Computed properties of Si2OSe3 (C2/m)

This crystal was derived from Si2SSe3 (Cm) by rearranging the S and Se atoms into a pattern of space group C2/m, then replacing S by O.

How was it computed?
HSE06+D3: hybrid DFT (VASP), gave the structure
r2SCAN+D3(BJ): meta-GGA DFT (our DFT code), relaxed for itself
r2SCAN: meta-GGA DFT (VASP), at the HSE06+D3 geometry

Computing times, on virtual CPUs of a shared AMD EPYC server
Method | k-points | One run
HSE06+D3 (VASP) | 3×3×3 | not given
r2SCAN+D3(BJ) (our DFT code) | 5×5×5 | 1.9 min on 1 CPU
r2SCAN (VASP) | 5×5×5 | not given
PBEsol0 (VASP) | 3×3×3 | not given
One run is the wall time to compute the 12-atom cell from scratch, at fixed geometry with those k-points, plus any analysis of its bands, orbitals and charges, which differs between methods. Semilocal runs correct the energies, forces and stresses of HSE06+D3 (VASP) for a coarse k-mesh, and a single run's time leaves them out.

An atom moved by 0.8 Å as the cell relaxed, so its bonds may not be those that it was built with. HSE06+D3 (VASP): In tests on layered crystals, this functional mostly had a layer's own lattice within 1%, but put the layers 2 to 3% too far apart. The HSE06+D3 k-mesh is coarse, which can put its gap about 0.05 eV off.

What does the calculation predict?
Band gap (eV): HSE06+D3 gives 3.19, r2SCAN+D3(BJ) gives 2.44, r2SCAN gives 2.56
Formation energy (eV/atom): r2SCAN+D3(BJ) gives −0.954
Volume per atom (Å³): HSE06+D3 gives 25.98, r2SCAN+D3(BJ) gives 24.10
Harmonic-mean electron mass (m_e): HSE06+D3 gives 0.797, r2SCAN+D3(BJ) gives 0.821, r2SCAN gives 0.838
Harmonic-mean hole mass (m_e): HSE06+D3 gives 1.79, r2SCAN+D3(BJ) gives 1.72, r2SCAN gives 1.85

The machine-learned potential MACE-MPA-0+D3(BJ) has no result, as it relaxes the crystal to another structure.

Where are the atoms?
{"space_group": "C2/m (No. 12)", "abc_angstrom": [11.794, 5.467, 10.522], "angles": [90, 113.22, 90], "sites": [["Si", "4g", 0, 0.2773, 0], ["Si", "4h", 0, 0.251, 0.5], ["O", "4i", 0.468, 0, 0.0912], ["Se", "4i", 0.0954, 0, 0.6812], ["Se", "4i", 0.3656, 0, 0.5401], ["Se", "4i", 0.1523, 0, 0.1097]]}